Crystal record: Eu4SeTe3 (R-3m)

Eu4SeTe3 was derived from Pb4SeTe3 (R-3m; itself made from PbTe by substitution) by replacing Pb by Sn, then replacing Sn by Eu.

How was it computed?
The geometry is from PBEsol (our DFT code, 420 eV cutoff) under symmetry constraints. Single-point runs followed with r2SCAN+SOC (VASP).

Computing times, on virtual CPUs of a shared AMD EPYC server
Method | k-points | One run
PBEsol (our DFT code) | 9×9×9 | 2.7 min on 2 CPUs
r2SCAN (our DFT code) | 9×9×9 | 2.7 min on 4 CPUs
r2SCAN+SOC (VASP) | 9×9×9 | not given
HSE06 (our DFT code) | 5×5×5 | 1.8 min on 12 CPUs
HISS (our DFT code) | 5×5×5 | 2.1 min on 12 CPUs
One run is the wall time to compute the 8-atom cell from scratch, at fixed geometry with those k-points, plus any analysis of its bands, orbitals and charges, which differs between methods.

PBEsol: Without U the 4f levels lie too near the Fermi level. r2SCAN+SOC: Without U the 4f levels lie too near the Fermi level; the spins' axis needn't be the easy one; such a functional's orbital moments tend to be too small, by 30 to 50% in metallic Fe and Co and several times over in CoO; the orbital moments and any gap depend on which of an open shell's states the run finds, which needn't be the lowest. The density of states is a broadened average over interpolated bands, and can be 20% or more from the value at the Fermi level itself. Bulk Eu4SeTe3 was computed with parallel spins. At its relaxed geometry under PBEsol, the lower of two antiparallel starts ends within 15 meV per magnetic atom, so the true order is left open. A review of the runs doubts the density of states from PBEsol (our DFT code), r2SCAN (our DFT code) and r2SCAN+SOC (VASP), as the average over energy may be far from the value at the Fermi level itself, and can even change the other way.

Where are the atoms?
The crystal is trigonal, R-3m (No. 166, hexagonal axes), with a = 4.437 Å, c = 43.657 Å. Its sites are Se 3a (0, 0, 0); Te 6c (0, 0, 0.2526), 3b (0, 0, 1/2); Eu 6c (0, 0, 0.3708), 6c (0, 0, 0.1236).

What is known of its stability?
At 0 K, PBEsol finds no imaginary vibration at the zone centre.

What does the calculation predict?
Formation energy (eV/atom): PBEsol gives −1.798
Spin moment per atom (μB): PBEsol gives 3.49, r2SCAN+SOC gives 3.48
Volume per atom (Å³): PBEsol gives 31.01
Density of states at E_F (states/eV per atom): PBEsol gives 1.80, r2SCAN+SOC gives 1.47

It has no band gap in PBEsol, and the states at the Fermi level are mainly Eu f. In VASP, PBEsol gives a density of states at E_F of 1.99 states/eV per atom. PBEsol+U in the program VASP disagrees on the density of states at E_F, giving 0.03 states/eV per atom. The machine-learned potential SevenNet-0 disagrees on the volume per atom, giving 34.12 Å³. OFR2 in the program VASP has no result, as it failed a test of convergence.